Relaxed structures: In2Al2PAs3

The amount of Pb in In2Al2PAs3 was varied, by putting it in place of one In atom (next to 3 As and 1 P) in cells of 32 and 16 atoms. In each cell the atoms and the lattice relaxed.

In2Al2PAs3 (Pm), relaxed in LDA (Quantum ESPRESSO):
{"group": "Pm", "cell": {"a": 5.756, "b": 4.078, "c": 8.182, "beta": 90.11}, "sites": [["Al", "1a", 0.2443, 0, 0.2372], ["Al", "1b", 0.7614, 0.5, 0.0077], ["As", "1a", 0.0196, 0, 0.4891], ["As", "1b", 0.4818, 0.5, 0.2317], ["As", "1b", 0.5201, 0.5, 0.7644], ["In", "1a", 0.2457, 0, 0.765], ["In", "1b", 0.745, 0.5, 0.4907], ["P", "1a", 0.9821, 0, 0.0142]]}

Pb substituting for In (next to 3 As and 1 P) in In2Al2PAs3 (Pm), 12.5% Pb, relaxed in LDA (Quantum ESPRESSO):
32
Lattice="-5.7907 8.1595 0.0047 -5.7907 -8.1595 0.0047 5.784 0 8.2328" pbc="T T T"
Al -7.155 -6.113 0.081
P -5.881 -4.074 0.129
Al -7.19 -2.053 0.094
P -0.1 0 0.087
Al -7.19 2.053 0.094
P -5.881 4.074 0.129
Al -7.155 6.113 0.081
P -5.979 0 0.281
As -3.011 -6.108 1.922
As -3.006 -2.046 1.898
Al -10.161 0 1.901
As -3.006 2.046 1.898
As -3.011 6.108 1.922
Al -4.385 -4.075 1.962
Al -4.371 0 1.992
Al -4.385 4.075 1.962
As 0.034 0 3.879
As -5.667 -4.083 4.038
In -1.502 -2.065 4.03
In -7.253 -2.041 4.028
As -5.67 0 4.048
In -7.253 2.041 4.028
In -1.502 2.065 4.03
As -5.667 4.083 4.038
As -2.715 -6.05 6.295
In 1.419 -4.097 6.308
As -2.767 -2.03 6.304
In -4.369 0 6.3
Pb 1.367 0 6.288
As -2.767 2.03 6.304
In 1.419 4.097 6.308
As -2.715 6.05 6.295

Pb substituting for In (next to 3 As and 1 P) in In2Al2PAs3 (Pm), 25% Pb, relaxed in LDA (Quantum ESPRESSO):
16
Lattice="-5.8088 4.0799 0.0086 5.8088 4.0799 -0.0086 0.012 -4.0799 -8.3099" pbc="T T T"
Al -1.377 -2.039 -8.208
P 5.711 0 -8.228
Al -1.377 2.039 -8.208
P -0.146 0 -8.018
Al -4.38 0 -6.409
As -3.013 2.046 -6.383
As 2.795 2.034 -6.392
Al 1.419 0 -6.274
As 0.088 4.08 -4.398
In -1.48 2.034 -4.266
In 4.329 2.046 -4.274
As 0.116 0 -4.215
As 3.115 1.946 -1.967
As -2.693 2.134 -1.958
Pb 1.415 4.08 -1.957
In -4.403 4.08 -1.944
